Relaxed structures: Ta2O5

Biaxial strain was applied to Ta2O5 in the (100) plane. Positive strain is tensile. The atoms and the rest of the lattice relaxed, so that the only stress is the imposed one.

Ta2O5 (Pmmn), -2% biaxial strain in the (100) plane, relaxed in PBEsol (VASP):
{"group": "Cmmm", "cell": {"a": 3.899, "b": 12.755, "c": 3.789}, "sites": [["O", "2a", 0, 0, 0], ["O", "4i", 0, 0.3183, 0], ["O", "4j", 0, 0.1566, 0.5], ["Ta", "4i", 0, 0.1481, 0]]}

Ta2O5 (Pmmn), -1% biaxial strain in the (100) plane, relaxed in PBEsol (VASP):
{"group": "Cmmm", "cell": {"a": 3.872, "b": 12.885, "c": 3.828}, "sites": [["O", "2a", 0, 0, 0], ["O", "4i", 0, 0.3163, 0], ["O", "4j", 0, 0.1525, 0.5], ["Ta", "4i", 0, 0.1472, 0]]}

Ta2O5 (Pmmn), +1% biaxial strain in the (100) plane, relaxed in PBEsol (VASP):
{"group": "Pmmn", "origin": 2, "cell": {"a": 3.815, "b": 13.146, "c": 3.905}, "sites": [["O", "2a", 0.25, 0.25, 0.9936], ["O", "4e", 0.25, 0.1024, 0.4913], ["O", "4e", 0.25, 0.5636, 0.002], ["Ta", "4e", 0.25, 0.1047, 0.9719]]}

Ta2O5 (Pmmn), +2% biaxial strain in the (100) plane, relaxed in PBEsol (VASP):
{"group": "Pmmn", "origin": 2, "cell": {"a": 3.786, "b": 13.276, "c": 3.944}, "sites": [["O", "2a", 0.25, 0.25, 0.9916], ["O", "4e", 0.25, 0.1038, 0.4909], ["O", "4e", 0.25, 0.5628, 0.0015], ["Ta", "4e", 0.25, 0.1056, 0.9625]]}

Ta2O5 (Pmmn), +2% biaxial strain in the (100) plane, other dimensions held, relaxed in PBEsol (VASP):
{"group": "Pmmn", "origin": 2, "cell": {"a": 3.845, "b": 13.276, "c": 3.944}, "sites": [["O", "2a", 0.25, 0.25, 0.9927], ["O", "4e", 0.25, 0.1028, 0.493], ["O", "4e", 0.25, 0.5635, 0.0023], ["Ta", "4e", 0.25, 0.1049, 0.9656]]}
